Relaxed structures: Si2CGe

One point defect at a time was put into Si2CGe: Ge vacancy (site 1 of 2); Ge vacancy (site 2 of 2); C interstitial. The perfect cell has 32 atoms. Its lattice was held, and the atoms relaxed.

Si2CGe (P3m1), relaxed in PBEsol (VASP):
{"group": "P3m1", "cell": {"a": 3.435, "c": 11.773}, "sites": [["C", "1b", "1/3", "2/3", 0.4802], ["C", "1c", "2/3", "1/3", 0.273], ["Ge", "1a", 0, 0, 0.7346], ["Ge", "1b", "1/3", "2/3", 0.0262], ["Si", "1a", 0, 0, 0.933], ["Si", "1b", "1/3", "2/3", 0.2292], ["Si", "1b", "1/3", "2/3", 0.6409], ["Si", "1c", "2/3", "1/3", 0.4349]]}

A neutral Ge vacancy (site 1 of 2) in Si2CGe (P3m1), 32-atom cell, relaxed in PBEsol (VASP):
{"group": "P3m1", "cell": {"a": 6.87, "c": 11.773}, "sites": [["C", "1a", 0, 0, 0.4862], ["C", "1c", "2/3", "1/3", 0.276], ["C", "3d", 0.0048, 0.5024, 0.4858], ["C", "3d", 0.1661, 0.3322, 0.2745], ["Ge", "1a", 0, 0, 0.0239], ["Ge", "3d", 0.0324, 0.5162, 0.0232], ["Ge", "3d", 0.3543, 0.1771, 0.7312], ["Si", "1a", 0, 0, 0.2276], ["Si", "1a", 0, 0, 0.6481], ["Si", "1b", "1/3", "2/3", 0.8853], ["Si", "1c", "2/3", "1/3", 0.4431], ["Si", "3d", 0.0016, 0.5008, 0.2285], ["Si", "3d", 0.083, 0.5415, 0.6478], ["Si", "3d", 0.1677, 0.3353, 0.4373], ["Si", "3d", 0.3433, 0.1716, 0.9326]]}

A neutral Ge vacancy (site 2 of 2) in Si2CGe (P3m1), 32-atom cell, relaxed in PBEsol (VASP):
31
Lattice="6.87 0 0 -3.435 5.9496 0 0 0 11.7726" pbc="T T T"
Si -0.013 1.495 0.178
Ge 3.422 1.936 0.186
Ge -2.09 5.117 0.184
Ge 2.064 5.117 0.184
Si -0.013 1.917 2.546
Si 3.422 1.923 2.591
Si -1.73 4.902 2.578
Si 1.704 4.902 2.578
C -0.013 3.904 3.149
C 1.714 0.939 3.163
C 5.131 0.939 3.163
C 3.422 3.897 3.165
Si 1.704 0.936 5.063
Si 5.14 0.936 5.063
Si -0.013 3.905 5.078
Si 3.422 3.907 5.063
C -0.013 1.913 5.643
C -1.742 4.906 5.643
C 1.716 4.906 5.643
C 3.422 1.928 5.666
Si -0.013 1.747 7.542
Si -1.892 4.988 7.546
Si 1.866 4.988 7.546
Si 3.422 1.931 7.573
Ge -0.013 5.825 8.641
Ge -1.669 2.949 8.663
Ge 1.643 2.949 8.663
Ge 3.422 5.899 9.103
Si -0.013 5.789 11.019
Si -1.597 2.951 11.055
Si 1.571 2.951 11.055

A neutral C interstitial in Si2CGe (P3m1), 32-atom cell, relaxed in PBEsol (VASP):
33
Lattice="6.87 0 0 -3.435 5.9496 0 0 0 11.7726" pbc="T T T"
Ge -1.571 4.843 0.273
Ge 1.716 5.118 0.298
Ge 0.884 2.089 0.544
C 2.853 2.04 0.822
Si 3.345 1.956 2.617
Si 0.02 1.928 2.742
Si -1.694 4.901 2.686
Si 1.736 4.918 2.683
C 1.725 0.891 3.24
C 5.137 0.965 3.179
C 0.024 3.924 3.24
C 3.442 3.923 3.226
Si 1.741 0.905 5.101
Si 5.166 0.953 5.108
Si 0.032 3.904 5.132
Si 3.463 3.905 5.132
C 0.059 1.903 5.614
C 3.421 1.913 5.637
C -1.675 4.887 5.682
C 1.75 4.906 5.708
Si 3.242 1.736 7.517
Si 0.277 1.807 7.495
Si -1.534 4.813 7.566
Si 1.685 4.826 7.622
Ge 5.19 2.663 8.347
Ge 3.551 5.732 8.671
Ge 1.823 2.9 9.015
Ge 0.046 5.81 8.986
Si 5.355 2.008 10.541
Si 0.168 3.748 10.708
Si 0.11 0.268 11
Ge 3.462 3.357 11.203
Si 3.443 0.702 11.443
